Relaxed structures: Hf3Nb3Al2C4

A uniaxial stress strained Hf3Nb3Al2C4 along [0001]. Positive strain is tensile. Indices refer to the conventional cell of the ordered crystal (P-3m1). The atoms and the rest of the lattice relaxed, so that the only stress is the imposed one.

Hf3Nb3Al2C4 (P-3m1), -1.5% uniaxial strain along [0001], relaxed in PBE (GPAW):
{"group": "P-3m1", "cell": {"a": 3.225, "c": 19.085}, "sites": [["Al", "2c", 0, 0, 0.2428], ["C", "2d", "1/3", "2/3", 0.0682], ["C", "2d", "1/3", "2/3", 0.4275], ["Hf", "1b", 0, 0, 0.5], ["Hf", "2d", "1/3", "2/3", 0.636], ["Nb", "1a", 0, 0, 0], ["Nb", "2d", "1/3", "2/3", 0.8721]]}

Hf3Nb3Al2C4 (P-3m1), -0.75% uniaxial strain along [0001], relaxed in PBE (GPAW):
{"group": "P-3m1", "cell": {"a": 3.219, "c": 19.23}, "sites": [["Al", "2c", 0, 0, 0.2428], ["C", "2d", "1/3", "2/3", 0.068], ["C", "2d", "1/3", "2/3", 0.4277], ["Hf", "1b", 0, 0, 0.5], ["Hf", "2d", "1/3", "2/3", 0.6356], ["Nb", "1a", 0, 0, 0], ["Nb", "2d", "1/3", "2/3", 0.8723]]}

Hf3Nb3Al2C4 (P-3m1), +0.75% uniaxial strain along [0001], relaxed in PBE (GPAW):
{"group": "P-3m1", "cell": {"a": 3.209, "c": 19.521}, "sites": [["Al", "2c", 0, 0, 0.2427], ["C", "2d", "1/3", "2/3", 0.0676], ["C", "2d", "1/3", "2/3", 0.4282], ["Hf", "1b", 0, 0, 0.5], ["Hf", "2d", "1/3", "2/3", 0.6347], ["Nb", "1a", 0, 0, 0], ["Nb", "2d", "1/3", "2/3", 0.8728]]}

Hf3Nb3Al2C4 (P-3m1), +1.5% uniaxial strain along [0001], relaxed in PBE (GPAW):
{"group": "P-3m1", "cell": {"a": 3.204, "c": 19.666}, "sites": [["Al", "2c", 0, 0, 0.2426], ["C", "2d", "1/3", "2/3", 0.0674], ["C", "2d", "1/3", "2/3", 0.4284], ["Hf", "1b", 0, 0, 0.5], ["Hf", "2d", "1/3", "2/3", 0.6342], ["Nb", "1a", 0, 0, 0], ["Nb", "2d", "1/3", "2/3", 0.8731]]}

Hf3Nb3Al2C4 (P-3m1), +1.5% uniaxial strain along [0001], other dimensions held, relaxed in PBE (GPAW):
{"group": "P-3m1", "cell": {"a": 3.214, "c": 19.666}, "sites": [["Al", "2c", 0, 0, 0.2425], ["C", "2d", "1/3", "2/3", 0.0674], ["C", "2d", "1/3", "2/3", 0.4284], ["Hf", "1b", 0, 0, 0.5], ["Hf", "2d", "1/3", "2/3", 0.6341], ["Nb", "1a", 0, 0, 0], ["Nb", "2d", "1/3", "2/3", 0.8733]]}
